Computed properties of La3Y2LuSb3As3 (Cm)

La3Y2LuSb3As3 was modelled from LaYSbBi (R3m) by replacing 33.3% of the Y by Lu in an ordered pattern, then replacing Bi by As.

How was it computed?
Structure relaxed by r2SCAN in our DFT code. Relaxed separately: PBEsol (our DFT code) and the machine-learned potential MACE-MPA-0.

Computing times, on virtual CPUs of a shared AMD EPYC server
Method | k-points | One run
r2SCAN (our DFT code) | 5×5×5 | 3.2 min on 1 CPU
PBEsol (our DFT code) | 5×5×5 | 2.1 min on 1 CPU
mBEEF (VASP) | 5×5×5 | not given
r2SCAN+rVV10 (our DFT code) | 5×5×5 | 71 s on 2 CPUs
HSE06 (our DFT code) | 5×5×5 | 2 min on 8 CPUs
MACE-MPA-0 | n/a | under 1 s on 1 CPU
One run is the wall time to compute the 12-atom cell from scratch, at fixed geometry with those k-points, plus any analysis of its bands, orbitals and charges, which differs between methods.

The density of states is a broadened average over interpolated bands, and can be 20% or more from the value at the Fermi level itself.

What does the calculation predict?
Formation energy (eV/atom): r2SCAN gives −1.600, PBEsol gives −1.347, MACE-MPA-0 gives −1.347
Volume per atom (Å³): r2SCAN gives 29.44, PBEsol gives 28.16, MACE-MPA-0 gives 29.50
Bulk modulus (GPa): PBEsol gives 68, MACE-MPA-0 gives 61
Density of states within 0.4 eV of E_F (states/eV per atom): r2SCAN gives 0.12, PBEsol gives 0.19
Shear modulus (GPa): PBEsol gives 38, MACE-MPA-0 gives 37
Debye temperature from elasticity (K): PBEsol gives 261, MACE-MPA-0 gives 257

It has no band gap in r2SCAN. It has none in HSE06 either.

What is known of its stability?
At 0 K, r2SCAN finds no imaginary vibration at the zone centre.

Where are the atoms?
data_La3Y2LuSb3As3
_symmetry_space_group_name_H-M 'Cm'
_symmetry_Int_Tables_number 8
_cell_length_a 7.551
_cell_length_b 13.078
_cell_length_c 7.583
_cell_angle_alpha 90
_cell_angle_beta 109.38
_cell_angle_gamma 90
loop_
_atom_site_label
_atom_site_fract_x
_atom_site_fract_y
_atom_site_fract_z
Lu1 0.83 0 0.4896
Y1 0.3305 0.1664 0.4918
Sb1 0.0779 0.1649 0.7394
Sb2 0.5837 0 0.74
La1 0.3405 0.3325 0.0222
La2 0.3413 0 0.0221
As1 0.0917 0.335 0.27
As2 0.0863 0 0.2691